GeCr2O4 (Fd-3m)

This crystal was built from GeFe2O4 (Fd-3m) by replacing Fe by Cr.

The geometry is from PBE (420 eV cutoff) under symmetry constraints. Single-point runs followed with r2SCAN. Values from the machine-learned potential SevenNet-l3i5 follow a separate relaxation.

Computing times, on virtual CPUs of a shared Intel Xeon (Granite Rapids) server
Method | k-points | One run
PBE | 7×7×7 | 2 min on 1 CPU
r2SCAN | 7×7×7 | 3.7 min on 1 CPU
SevenNet-l3i5 | n/a | 1 s on 1 CPU
One run is the wall time to compute the 14-atom cell from scratch, at fixed geometry with those k-points, plus any analysis of its bands, orbitals and charges, which differs between methods.

Bulk GeCr2O4 was computed with parallel spins. At its relaxed geometry under PBE, the lower of two antiparallel starts ends about 15 meV per magnetic atom lower, so the moment, gap and stability given are not the ground state's.

The crystal is cubic (Fd-3m). Its primitive cell in extended XYZ format, in Å:
14
Lattice="3.0694 -3.0694 4.3408 -3.0694 -3.0694 4.3408 0 -6.1388 0" pbc="T T T"
O -1.317 -6.139 5.272
O 0 -7.891 7.442
O 0 -10.525 7.442
O -1.317 -9.208 5.58
O 0 -4.822 3.41
O 1.317 -6.139 5.272
O 1.317 -9.208 5.58
O 0 -7.456 3.41
Cr 0 -7.674 5.426
Cr -1.535 -6.139 3.256
Cr 0 -4.604 5.426
Cr 1.535 -6.139 3.256
Ge 0 -3.069 2.17
Ge 0 0 0

Property | Method and value
Band gap (eV) | PBE gives 0.51, r2SCAN gives 1.03
Formation energy (eV/atom) | PBE gives −1.599
Spin moment per atom (μB) | PBE gives 0.86, r2SCAN gives 0.86
Volume per atom (Å³) | PBE gives 11.68, SevenNet-l3i5 gives 12.07
Bulk modulus (GPa) | SevenNet-l3i5 gives 200

In PBE the valence edge is mainly O p and Cr d; the conduction edge is mainly Cr d.

At 0 K, SevenNet-l3i5 finds no imaginary vibration at the zone centre.